Monoclinic In2S2Te from first principles

This crystal was derived from In2S2Se (C2; itself made from In2S3 by substitution) by replacing Se by Te.

GPAW relaxed the cell in PBE, with GPAW's PBE PAW data sets, plane waves to 550 eV, Gaussian smearing of 0.02 eV. A copy was also relaxed with the machine-learned potential PET-OMat-S and SCAN (VASP).

Computing times, on virtual CPUs of a shared server
Method | k-points | One run
PBE (GPAW) | 5×5×4 | 4.2 min on 2 CPUs
SCAN (VASP) | 5×5×4 | not given
HSE03 (VASP) | 3×3×2 | not given
PET-OMat-S | n/a | under 1 s on 1 CPU
One run is the wall time to compute the 10-atom cell from scratch, at fixed geometry with those k-points, plus any analysis of its bands, orbitals and charges, which differs between methods.

The formation energy's elemental references include the S8 molecule.

data_In2S2Te
_symmetry_space_group_name_H-M 'C2'
_symmetry_Int_Tables_number 5
_cell_length_a 11.999
_cell_length_b 6.981
_cell_length_c 7.341
_cell_angle_alpha 90
_cell_angle_beta 121.46
_cell_angle_gamma 90
loop_
_atom_site_label
_atom_site_fract_x
_atom_site_fract_y
_atom_site_fract_z
S1 0.1521 0.5954 0.0038
S2 0 0.0422 0
S3 0 0.962 0.5
Te1 0.1524 0.392 0.4886
In1 0.0752 0.7623 0.2952
In2 0.1173 0.2483 0.8343

In has 4 S at 2.54 to 2.97 and 2 Te at 2.86 to 3.02 Å.

At 0 K, PET-OMat-S finds almost no stiffness against one strain.

Formation energy (eV/atom): PBE gives −0.383, PET-OMat-S gives −0.371
Volume per atom (Å³): PBE gives 26.23, PET-OMat-S gives 26.42, SCAN gives 25.48

It has no band gap in PBE.